Hf2ZrV2Se10 (R3m)

Hf2ZrV2Se10 was built from Hf2ZrTi2O10 (R3m; itself made from HfO2 by substitution) by replacing Ti by V, then replacing O by Se.

PBEsol: plane-wave DFT (VASP), gave the structure

Computing times, on virtual CPUs of a shared server
Method | k-points | One run
PBEsol (VASP) | 7×7×7 | 9.1 min on 16 CPUs
One run is the wall time to compute the 15-atom cell from scratch, at fixed geometry with those k-points, plus any analysis of its bands, orbitals and charges, which differs between methods.

A machine-learned potential finds that this structure, once disturbed, distorts and gains at least 215 meV per atom. The density of states is a broadened average over interpolated bands, and can be 20% or more from the value at the Fermi level itself. The spins were started parallel, and another order may lie lower. A review of the runs doubts the density of states, as the average over energy may be far from the value at the Fermi level itself, and can even change the other way.

The crystal is trigonal, R3m (No. 160, hexagonal axes), with a = 4.336 Å, c = 58.278 Å. Its sites are Se 3a (0, 0, 0.0484), 3a (0, 0, 0.3520), 3a (0, 0, 0.4423), 3a (0, 0, 0.7453), 3a (0, 0, 0.8468), 3a (0, 0, 0.1483), 3a (0, 0, 0.2509), 3a (0, 0, 0.5526), 3a (0, 0, 0.6551), 3a (0, 0, 0.9583); V 3a (0, 0, 0.0034), 3a (0, 0, 0.3971); Zr 3a (0, 0, 0.6049); Hf 3a (0, 0, 0.7948), 3a (0, 0, 0.1998).

Method | Formation energy (eV/atom) | Spin moment per atom (μB) | Volume per atom (Å³) | Density of states within 0.4 eV of E_F (states/eV per atom)
PBEsol | −0.755 | 0.25 | 21.09 | 0.46

It has no band gap in PBEsol, and the states at the Fermi level are mainly V d and Se p.